Relaxed structures: BaCo2As2

Films of BaCo2As2 with (101) faces were cut to different thicknesses. Each has the bulk's composition, and bare surfaces. Indices refer to the conventional cell of the ordered crystal (I4/mmm). The in-plane lattice was held at the bulk's, and all atoms relaxed.

BaCo2As2 (I4/mmm), spin-polarized, relaxed in PBEsol (Quantum ESPRESSO):
{"group": "I4/mmm", "cell": {"a": 3.828, "c": 12.824}, "sites": [["As", "4e", 0, 0, 0.35], ["Ba", "2a", 0, 0, 0], ["Co", "4d", 0, 0.5, 0.25]]}

The (101) surface of BaCo2As2 (I4/mmm), 3.7 Å film, spin-polarized, relaxed in PBEsol (Quantum ESPRESSO):
5
Lattice="3.8269 0 0 -1.9135 6.6925 0 0 0 15.577" pbc="T T F"
As 1.913 1.16 6.456
Co 0 2.187 7.084
Ba 1.913 5.54 7.789
Co 1.913 2.2 8.493
As 0 3.228 9.121

The (101) surface of BaCo2As2 (I4/mmm), 7.4 Å film, spin-polarized, relaxed in PBEsol (Quantum ESPRESSO):
10
Lattice="3.8269 0 0 -1.9135 6.6925 0 0 0 19.2706" pbc="T T F"
As 1.913 1.749 6.508
Co 0 2.635 7.237
Ba 1.913 5.673 7.386
Co 1.913 2.053 8.834
As 0 3.22 9.389
As 1.913 0.015 9.882
Co 0 1.182 10.436
Ba 1.913 4.255 11.884
Co 1.913 0.6 12.033
As 0 1.486 12.763

The (101) surface of BaCo2As2 (I4/mmm), 11.1 Å film, spin-polarized, relaxed in PBEsol (Quantum ESPRESSO):
15
Lattice="3.8269 0 0 -1.9135 6.6925 0 0 0 22.9641" pbc="T T F"
As 1.913 1.338 6.482
Co 0 2.272 7.128
Ba 1.913 5.637 7.563
Co 1.913 1.914 8.788
As 0 3.144 9.163
As 1.913 0.102 10.166
Co 0 1.327 10.586
Ba 1.913 4.388 11.482
Co 1.913 0.756 12.378
As 0 1.98 12.798
As 0 5.631 13.801
Co 0 0.169 14.176
Ba 1.913 3.138 15.402
Co 0 6.503 15.836
As 0 0.744 16.482
